Relaxed structures: AlSb

The crystal structure of AlSb was changed from Cm to Cmcm or NiAs type. The composition was held, and the atoms and the lattice relaxed within each structure's symmetry.

AlSb (Cm), relaxed in PBEsol (VASP):
{"group": "Cm", "cell": {"a": 13.045, "b": 3.193, "c": 7.445, "beta": 110.03}, "sites": [["Al", "2a", 0.149, 0.5, 0.3551], ["Al", "2a", 0.4588, 0, 0.4279], ["Al", "2a", 0.4976, 0.5, 0.1047], ["Sb", "2a", 0.1808, 0, 0.6822], ["Sb", "2a", 0.2949, 0.5, 0.1616], ["Sb", "2a", 0.4189, 0, 0.7685]]}

AlSb (Cm), relaxed in r2SCAN (our DFT code):
{"group": "Cm", "cell": {"a": 13.433, "b": 3.206, "c": 7.545, "beta": 109.12}, "sites": [["Al", "2a", 0.1395, 0.5, 0.3321], ["Al", "2a", 0.467, 0, 0.4495], ["Al", "2a", 0.4904, 0.5, 0.0942], ["Sb", "2a", 0.1785, 0, 0.6542], ["Sb", "2a", 0.3112, 0.5, 0.2005], ["Sb", "2a", 0.4134, 0, 0.7695]]}

AlSb (Cm), relaxed in r2SCAN-L (VASP):
{"group": "Cm", "cell": {"a": 13.225, "b": 3.282, "c": 7.48, "beta": 108.88}, "sites": [["Al", "2a", 0.1379, 0.5, 0.3431], ["Al", "2a", 0.4577, 0, 0.435], ["Al", "2a", 0.4929, 0.5, 0.0968], ["Sb", "2a", 0.1876, 0, 0.6638], ["Sb", "2a", 0.3049, 0.5, 0.1898], ["Sb", "2a", 0.419, 0, 0.7715]]}

AlSb (Cmcm), relaxed in PBEsol (VASP):
{"group": "Cmcm", "cell": {"a": 5.609, "b": 6.316, "c": 5.189}, "sites": [["Al", "4c", 0, 0.3718, 0.75], ["Sb", "4c", 0, 0.1842, 0.25]]}

AlSb (Cmcm), relaxed in r2SCAN-L (VASP) (doubtful: it relaxed to a cell whose proportions differ from the given one's by over 8%):
{"group": "Cmcm", "cell": {"a": 5.461, "b": 6.813, "c": 5.325}, "sites": [["Al", "4c", 0, 0.3742, 0.75], ["Sb", "4c", 0, 0.224, 0.25]]}

AlSb (P63/mmc), relaxed in PBEsol (VASP):
{"group": "P6_3/mmc", "cell": {"a": 4.094, "c": 6.378}, "sites": [["Al", "2a", 0, 0, 0], ["Sb", "2c", "1/3", "2/3", 0.25]]}

AlSb (P63/mmc), relaxed in vdW-DF2 (VASP):
{"group": "P6_3/mmc", "cell": {"a": 4.281, "c": 6.734}, "sites": [["Al", "2a", 0, 0, 0], ["Sb", "2c", "1/3", "2/3", 0.25]]}

AlSb (P63/mmc), relaxed in r2SCAN-L (VASP):
{"group": "P6_3/mmc", "cell": {"a": 4.128, "c": 6.333}, "sites": [["Al", "2a", 0, 0, 0], ["Sb", "2c", "1/3", "2/3", 0.25]]}
